Relaxed structures: SrAgZnAl2

In SrAgZnAl2, every Sr atom was replaced by Ca, Ba or La. Each began in the structure of SrAgZnAl2, and the atoms and the lattice relaxed within its symmetry.

SrAgZnAl2 (Imm2), relaxed in BEEF-vdW (VASP):
{"group": "Imm2", "cell": {"a": 4.459, "b": 4.493, "c": 11.153}, "sites": [["Ag", "2b", 0, 0.5, 0.7477], ["Al", "2a", 0, 0, 0.6215], ["Al", "2b", 0, 0.5, 0.2557], ["Sr", "2a", 0, 0, 0.0009], ["Zn", "2a", 0, 0, 0.389]]}

SrAgZnAl2 (Imm2), relaxed in r2SCAN (our DFT code):
{"group": "Imm2", "cell": {"a": 4.428, "b": 4.429, "c": 10.985}, "sites": [["Ag", "2b", 0, 0.5, 0.7493], ["Al", "2a", 0, 0, 0.6215], ["Al", "2b", 0, 0.5, 0.2571], ["Sr", "2a", 0, 0, 0.0005], ["Zn", "2a", 0, 0, 0.3864]]}

SrAgZnAl2 (Imm2), relaxed in AM05 (SIESTA):
{"group": "Imm2", "cell": {"a": 4.366, "b": 4.376, "c": 10.981}, "sites": [["Ag", "2b", 0, 0.5, 0.7495], ["Al", "2a", 0, 0, 0.381], ["Al", "2b", 0, 0.5, 0.2433], ["Sr", "2a", 0, 0, 0.9983], ["Zn", "2a", 0, 0, 0.6131]]}

CaAgZnAl2 (Imm2), relaxed in BEEF-vdW (VASP):
{"group": "Imm2", "cell": {"a": 4.31, "b": 4.329, "c": 11.251}, "sites": [["Ag", "2b", 0, 0.5, 0.7486], ["Al", "2a", 0, 0, 0.6162], ["Al", "2b", 0, 0.5, 0.256], ["Ca", "2a", 0, 0, 0.0009], ["Zn", "2a", 0, 0, 0.3932]]}

CaAgZnAl2 (Imm2), relaxed in r2SCAN (our DFT code):
{"group": "Imm2", "cell": {"a": 4.26, "b": 4.266, "c": 11.076}, "sites": [["Ag", "2b", 0, 0.5, 0.7499], ["Al", "2a", 0, 0, 0.3841], ["Al", "2b", 0, 0.5, 0.2424], ["Ca", "2a", 0, 0, 0.0003], ["Zn", "2a", 0, 0, 0.6085]]}

CaAgZnAl2 (Imm2), relaxed in AM05 (SIESTA):
{"group": "Imm2", "cell": {"a": 3.938, "b": 4.237, "c": 11.638}, "sites": [["Ag", "2b", 0, 0.5, 0.7415], ["Al", "2a", 0, 0, 0.3893], ["Al", "2b", 0, 0.5, 0.249], ["Ca", "2a", 0, 0, 0.0022], ["Zn", "2a", 0, 0, 0.6031]]}

BaAgZnAl2 (Imm2), relaxed in BEEF-vdW (VASP):
{"group": "Imm2", "cell": {"a": 4.678, "b": 4.715, "c": 10.898}, "sites": [["Ag", "2b", 0, 0.5, 0.7456], ["Al", "2a", 0, 0, 0.628], ["Al", "2b", 0, 0.5, 0.2555], ["Ba", "2a", 0, 0, 0.0022], ["Zn", "2a", 0, 0, 0.3834]]}

BaAgZnAl2 (Imm2), relaxed in r2SCAN (our DFT code):
{"group": "Imm2", "cell": {"a": 4.637, "b": 4.64, "c": 10.831}, "sites": [["Ag", "2b", 0, 0.5, 0.7474], ["Al", "2a", 0, 0, 0.6277], ["Al", "2b", 0, 0.5, 0.2569], ["Ba", "2a", 0, 0, 0.0022], ["Zn", "2a", 0, 0, 0.3806]]}

BaAgZnAl2 (Imm2), relaxed in AM05 (SIESTA):
{"group": "Imm2", "cell": {"a": 4.578, "b": 4.585, "c": 10.721}, "sites": [["Ag", "2b", 0, 0.5, 0.7502], ["Al", "2a", 0, 0, 0.3755], ["Al", "2b", 0, 0.5, 0.2434], ["Ba", "2a", 0, 0, 0.9961], ["Zn", "2a", 0, 0, 0.6199]]}

LaAgZnAl2 (Imm2), relaxed in BEEF-vdW (VASP):
{"group": "Imm2", "cell": {"a": 4.392, "b": 4.395, "c": 11.039}, "sites": [["Ag", "2b", 0, 0.5, 0.7496], ["Al", "2a", 0, 0, 0.617], ["Al", "2b", 0, 0.5, 0.2558], ["La", "2a", 0, 0, 0.0032], ["Zn", "2a", 0, 0, 0.3893]]}

LaAgZnAl2 (Imm2), relaxed in r2SCAN (our DFT code):
{"group": "Imm2", "cell": {"a": 4.352, "b": 4.375, "c": 10.902}, "sites": [["Ag", "2b", 0, 0.5, 0.7493], ["Al", "2a", 0, 0, 0.3827], ["Al", "2b", 0, 0.5, 0.2431], ["La", "2a", 0, 0, 0.9976], ["Zn", "2a", 0, 0, 0.6125]]}

LaAgZnAl2 (Imm2), relaxed in AM05 (SIESTA):
{"group": "Imm2", "cell": {"a": 4.291, "b": 4.324, "c": 10.889}, "sites": [["Ag", "2b", 0, 0.5, 0.7485], ["Al", "2a", 0, 0, 0.3838], ["Al", "2b", 0, 0.5, 0.2434], ["La", "2a", 0, 0, 0.9977], ["Zn", "2a", 0, 0, 0.6118]]}

CaAgZnAl2 (Imm2), held on the lattice of SrAgZnAl2, relaxed in PBEsol (our DFT code):
{"group": "Imm2", "cell": {"a": 4.357, "b": 4.37, "c": 10.999}, "sites": [["Ag", "2b", 0, 0.5, 0.7499], ["Al", "2a", 0, 0, 0.3825], ["Al", "2b", 0, 0.5, 0.242], ["Ca", "2a", 0, 0, 0.9998], ["Zn", "2a", 0, 0, 0.6111]]}

CaAgZnAl2 (Imm2), held on the lattice of SrAgZnAl2, relaxed in BEEF-vdW (VASP):
{"group": "Imm2", "cell": {"a": 4.46, "b": 4.494, "c": 11.15}, "sites": [["Ag", "2b", 0, 0.5, 0.7474], ["Al", "2a", 0, 0, 0.6194], ["Al", "2b", 0, 0.5, 0.2563], ["Ca", "2a", 0, 0, 0.0014], ["Zn", "2a", 0, 0, 0.3903]]}

CaAgZnAl2 (Imm2), held on the lattice of SrAgZnAl2, relaxed in r2SCAN (our DFT code):
{"group": "Imm2", "cell": {"a": 4.428, "b": 4.429, "c": 10.984}, "sites": [["Ag", "2b", 0, 0.5, 0.7494], ["Al", "2a", 0, 0, 0.6191], ["Al", "2b", 0, 0.5, 0.2579], ["Ca", "2a", 0, 0, 0.0004], ["Zn", "2a", 0, 0, 0.388]]}

CaAgZnAl2 (Imm2), held on the lattice of SrAgZnAl2, relaxed in AM05 (SIESTA):
{"group": "Imm2", "cell": {"a": 4.366, "b": 4.376, "c": 10.983}, "sites": [["Ag", "2b", 0, 0.5, 0.7491], ["Al", "2a", 0, 0, 0.3828], ["Al", "2b", 0, 0.5, 0.2426], ["Ca", "2a", 0, 0, 0.9996], ["Zn", "2a", 0, 0, 0.6111]]}
